Relaxed structures: HMgOF

In HMgOF, a fraction x of the Mg atoms was replaced by Hg. Every composition used one cell of 8 atoms with 2 of these sites, and the atoms and the lattice relaxed.

HMgOF (Pmn21), relaxed in r2SCAN (VASP):
{"group": "Pmn2_1", "cell": {"a": 3.047, "b": 4.997, "c": 4.531}, "sites": [["F", "2a", 0, 0.5846, 0.2548], ["H", "2a", 0, 0.7835, 0.9229], ["Mg", "2a", 0, 0.24, 0.9945], ["O", "2a", 0, 0.8981, 0.7495]]}

HMgOF (Pmn21), relaxed in r2SCAN-L (VASP):
{"group": "Pmn2_1", "cell": {"a": 3.046, "b": 4.996, "c": 4.533}, "sites": [["F", "2a", 0, 0.584, 0.2555], ["H", "2a", 0, 0.7832, 0.9227], ["Mg", "2a", 0, 0.2401, 0.9946], ["O", "2a", 0, 0.8987, 0.7489]]}

HMgOF (Pmn21), relaxed in LDA (SIESTA):
{"group": "Pmn2_1", "cell": {"a": 3.047, "b": 4.97, "c": 4.442}, "sites": [["F", "2a", 0, 0.59, 0.2426], ["H", "2a", 0, 0.7738, 0.9339], ["Mg", "2a", 0, 0.2363, 0.9933], ["O", "2a", 0, 0.8925, 0.7519]]}

H2MgHgO2F2 (Pm), relaxed in PBEsol (VASP):
{"group": "Pm", "cell": {"a": 4.788, "b": 3.226, "c": 5.419, "beta": 91.26}, "sites": [["F", "1a", 0.2514, 0, 0.3584], ["F", "1b", 0.698, 0.5, 0.5682], ["H", "1a", 0.9163, 0, 0.2465], ["H", "1b", 0.4476, 0.5, 0.7617], ["Hg", "1a", 0.99, 0, 0.7911], ["Mg", "1b", 0.4918, 0.5, 0.2387], ["O", "1a", 0.7431, 0, 0.1413], ["O", "1b", 0.3054, 0.5, 0.8941]]}

H2MgHgO2F2 (Pm), relaxed in r2SCAN-L (VASP):
{"group": "Pm", "cell": {"a": 4.828, "b": 3.216, "c": 5.427, "beta": 90.51}, "sites": [["F", "1a", 0.2563, 0, 0.3635], ["F", "1b", 0.701, 0.5, 0.5613], ["H", "1a", 0.908, 0, 0.2424], ["H", "1b", 0.4472, 0.5, 0.7699], ["Hg", "1a", 0.9914, 0, 0.7827], ["Mg", "1b", 0.4915, 0.5, 0.241], ["O", "1a", 0.7409, 0, 0.138], ["O", "1b", 0.3073, 0.5, 0.9011]]}

H2MgHgO2F2 (Pm), relaxed in LDA (SIESTA):
{"group": "Pm", "cell": {"a": 4.659, "b": 3.201, "c": 5.35, "beta": 90.02}, "sites": [["F", "1a", 0.761, 0, 0.3676], ["F", "1b", 0.3013, 0.5, 0.566], ["H", "1a", 0.0782, 0, 0.2476], ["H", "1b", 0.5428, 0.5, 0.7599], ["Hg", "1a", 0.0095, 0, 0.7838], ["Mg", "1b", 0.5107, 0.5, 0.2371], ["O", "1a", 0.258, 0, 0.1417], ["O", "1b", 0.6949, 0.5, 0.8962]]}

HHgOF (Pmn21), unstable to distortion according to a learned potential, relaxed in r2SCAN (VASP):
{"group": "Pmn2_1", "cell": {"a": 3.632, "b": 5.681, "c": 4.849}, "sites": [["F", "2a", 0, 0.6139, 0.2224], ["H", "2a", 0, 0.7653, 0.9284], ["Hg", "2a", 0, 0.2304, 0.0032], ["O", "2a", 0, 0.8723, 0.7678]]}
